Crystal record: Pd2CoNiSi4 (P4mm)

This crystal was derived from PdNiSi2 (Pmmn; itself made from NiSi by substitution) by making a 1 + 1 superlattice of Ni and Co (100) planes ({100} on the underlying tetragonal axes).

Structure relaxed by PBEsol in the program VASP. Relaxed separately: the machine-learned potential SevenNet-l3i5.

Computing times, on virtual CPUs of a shared AMD EPYC server
Method | k-points | One run
PBEsol (VASP) | 12×12×4 | not given
r2SCAN (Quantum ESPRESSO) | 12×12×4 | 9.3 min on 16 CPUs
SevenNet-l3i5 | n/a | under 1 s on 1 CPU
One run is the wall time to compute the 8-atom cell from scratch, at fixed geometry with those k-points, plus any analysis of its bands, orbitals and charges, which differs between methods.

The properties listed below are for a state with no moment on Co or Ni. The density of states is a broadened average over interpolated bands, and can be 20% or more from the value at the Fermi level itself.

Method | Formation energy (eV/atom) | Volume per atom (Å³) | Density of states within 0.4 eV of E_F (states/eV per atom)
PBEsol | −0.533 | 12.60 | 0.30
SevenNet-l3i5 | −0.352 | 12.92 | n/a

It has no band gap in PBEsol.

At 0 K, SevenNet-l3i5 finds almost no stiffness against one strain.

Tetragonal, P4mm (No. 99), with a = 3.223 Å, c = 9.709 Å
Si 1a (0, 0, 0.915), 1b (1/2, 1/2, 0.575), 1a (0, 0, 0.429), 1b (1/2, 1/2, 0.082)
Co 1a (0, 0, 0.660)
Ni 1b (1/2, 1/2, 0.335)
Pd 1b (1/2, 1/2, 0.827), 1a (0, 0, 0.176)